Relaxed structures: BaNiS2

Films of BaNiS2 with (100) faces were cut to different thicknesses. Each has the bulk's composition, and bare surfaces. The in-plane lattice was held at the bulk's, and all atoms relaxed.

BaNiS2 (P4/nmm), relaxed in PBE (CP2K):
{"group": "P4/nmm", "origin": 2, "cell": {"a": 4.449, "c": 9.025}, "sites": [["Ba", "2c", 0.25, 0.25, 0.1971], ["Ni", "2c", 0.25, 0.25, 0.5835], ["S", "2b", 0.25, 0.75, 0.5], ["S", "2c", 0.25, 0.25, 0.8409]]}

The (100) surface of BaNiS2 (P4/nmm), 4.3 Å film, relaxed in PBE (CP2K):
8
Lattice="4.4495 0 0 0 9.025 0 0 0 15.1697" pbc="T T F"
S 2.225 4.571 6.362
S 0 7.576 6.518
Ba 0 1.775 6.683
Ni 0 5.32 6.755
Ni 2.225 3.705 8.414
Ba 2.225 7.25 8.487
S 2.225 1.449 8.652
S 0 4.454 8.808

The (100) surface of BaNiS2 (P4/nmm), 6.5 Å film, relaxed in PBE (CP2K):
12
Lattice="4.4495 0 0 0 9.025 0 0 0 17.3394" pbc="T T F"
S 0 7.612 6.416
Ba 0 1.769 6.55
S 2.225 4.434 6.465
Ni 0 5.409 6.673
S 2.225 1.424 8.67
Ni 2.225 3.816 8.67
S 0 4.434 8.67
Ba 2.225 7.223 8.67
Ni 0 5.409 10.667
Ba 0 1.769 10.79
S 2.225 4.434 10.875
S 0 7.612 10.923

The (100) surface of BaNiS2 (P4/nmm), 8.7 Å film, relaxed in PBE (CP2K):
16
Lattice="4.4495 0 0 0 9.025 0 0 0 19.5091" pbc="T T F"
S 0 7.623 6.352
S 2.225 4.548 6.516
Ba 0 1.788 6.588
Ni 0 5.419 6.679
Ba 2.225 7.256 8.507
S 2.225 1.419 8.613
Ni 2.225 3.77 8.672
S 0 4.413 8.703
S 2.225 4.612 10.806
Ni 0 5.255 10.837
S 0 7.606 10.896
Ba 0 1.769 11.002
Ni 2.225 3.606 12.83
Ba 2.225 7.237 12.921
S 0 4.477 12.993
S 2.225 1.402 13.157
